Tetragonal Nb2PtCuAl8 from first principles

This crystal was modelled from Mo2PtCuAl8 (P422; itself made from Al2Cu by substitution) by replacing Mo by Nb.

VASP relaxed the cell in r2SCAN, with PBE PAW potentials (Al, Cu, Nb_sv, Pt), a 500 eV cutoff, Gaussian smearing of 0.1 eV. That geometry also served for all-electron LDA (FLEUR). A copy was also relaxed with PBEsol (VASP) and the machine-learned potential PET-OMAD-S.

Computing times, on virtual CPUs of a shared server
Method | k-points | One run
r2SCAN (VASP) | 5×5×6 | not given
r2SCAN (GPAW) | 5×5×6 | 79 s on 8 CPUs
PBEsol (VASP) | 5×5×6 | not given
LDA (FLEUR) | 5×5×6 | not given
PET-OMAD-S | n/a | under 1 s on 1 CPU
One run is the wall time to compute the 12-atom cell from scratch, at fixed geometry with those k-points, plus any analysis of its bands, orbitals and charges, which differs between methods.

The density of states is a broadened average over interpolated bands, and can be 20% or more from the value at the Fermi level itself.

Tetragonal, P4/mmm (No. 123), with a = 6.418 Å, c = 5.547 Å
Al 8r (0.253, 0.253, 0.250)
Cu 1c (1/2, 1/2, 0)
Nb 1a (0, 0, 0), 1d (1/2, 1/2, 1/2)
Pt 1b (0, 0, 1/2)

Formation energy (eV/atom): r2SCAN gives −0.225, PBEsol gives −0.178, PET-OMAD-S gives −0.169
Volume per atom (Å³): r2SCAN gives 19.04, PBEsol gives 18.84, PET-OMAD-S gives 18.85
Bulk modulus (GPa): PET-OMAD-S gives 93
Density of states within 0.4 eV of E_F (states/eV per atom): r2SCAN gives 0.33, PBEsol gives 0.38, LDA gives 0.38

It has no band gap in r2SCAN.

At 0 K, PET-OMAD-S finds no imaginary vibration at the zone centre.